Relaxed structures: Sr2PdO3

Biaxial strain was applied to Sr2PdO3 in the (001) plane. Positive strain is tensile. The atoms and the rest of the lattice relaxed, so that the only stress is the imposed one.

Sr2PdO3 (Immm), +1.2% biaxial strain in the (001) plane, relaxed in PBE (VASP):
{"group": "Immm", "cell": {"a": 3.629, "b": 4.081, "c": 12.817}, "sites": [["O", "2d", 0, 0.5, 0], ["O", "4i", 0, 0, 0.1607], ["Pd", "2a", 0, 0, 0], ["Sr", "4i", 0, 0, 0.3531]]}

Sr2PdO3 (Immm), +1.2% biaxial strain in the (001) plane, relaxed in r2SCAN (VASP):
{"group": "Immm", "cell": {"a": 3.582, "b": 4.053, "c": 12.758}, "sites": [["O", "2d", 0, 0.5, 0], ["O", "4i", 0, 0, 0.1604], ["Pd", "2a", 0, 0, 0], ["Sr", "4i", 0, 0, 0.3531]]}

Sr2PdO3 (Immm), +2.4% biaxial strain in the (001) plane, relaxed in PBE (VASP):
{"group": "Immm", "cell": {"a": 3.672, "b": 4.129, "c": 12.751}, "sites": [["O", "2d", 0, 0.5, 0], ["O", "4i", 0, 0, 0.1611], ["Pd", "2a", 0, 0, 0], ["Sr", "4i", 0, 0, 0.3532]]}

Sr2PdO3 (Immm), +2.4% biaxial strain in the (001) plane, relaxed in r2SCAN (VASP):
{"group": "Immm", "cell": {"a": 3.625, "b": 4.101, "c": 12.694}, "sites": [["O", "2d", 0, 0.5, 0], ["O", "4i", 0, 0, 0.1608], ["Pd", "2a", 0, 0, 0], ["Sr", "4i", 0, 0, 0.3532]]}

Sr2PdO3 (Immm), +3.6% biaxial strain in the (001) plane, relaxed in PBE (VASP):
{"group": "Immm", "cell": {"a": 3.715, "b": 4.178, "c": 12.686}, "sites": [["O", "2d", 0, 0.5, 0], ["O", "4i", 0, 0, 0.1614], ["Pd", "2a", 0, 0, 0], ["Sr", "4i", 0, 0, 0.3533]]}

Sr2PdO3 (Immm), +3.6% biaxial strain in the (001) plane, relaxed in r2SCAN (VASP):
{"group": "Immm", "cell": {"a": 3.667, "b": 4.149, "c": 12.633}, "sites": [["O", "2d", 0, 0.5, 0], ["O", "4i", 0, 0, 0.1611], ["Pd", "2a", 0, 0, 0], ["Sr", "4i", 0, 0, 0.3534]]}

Sr2PdO3 (Immm), +3.6% biaxial strain in the (001) plane, other dimensions held, relaxed in PBE (VASP):
{"group": "Immm", "cell": {"a": 3.715, "b": 4.178, "c": 12.887}, "sites": [["O", "2d", 0, 0.5, 0], ["O", "4i", 0, 0, 0.1604], ["Pd", "2a", 0, 0, 0], ["Sr", "4i", 0, 0, 0.3533]]}

Sr2PdO3 (Immm), +3.6% biaxial strain in the (001) plane, other dimensions held, relaxed in r2SCAN (VASP):
{"group": "Immm", "cell": {"a": 3.667, "b": 4.149, "c": 12.824}, "sites": [["O", "2d", 0, 0.5, 0], ["O", "4i", 0, 0, 0.1601], ["Pd", "2a", 0, 0, 0], ["Sr", "4i", 0, 0, 0.3534]]}
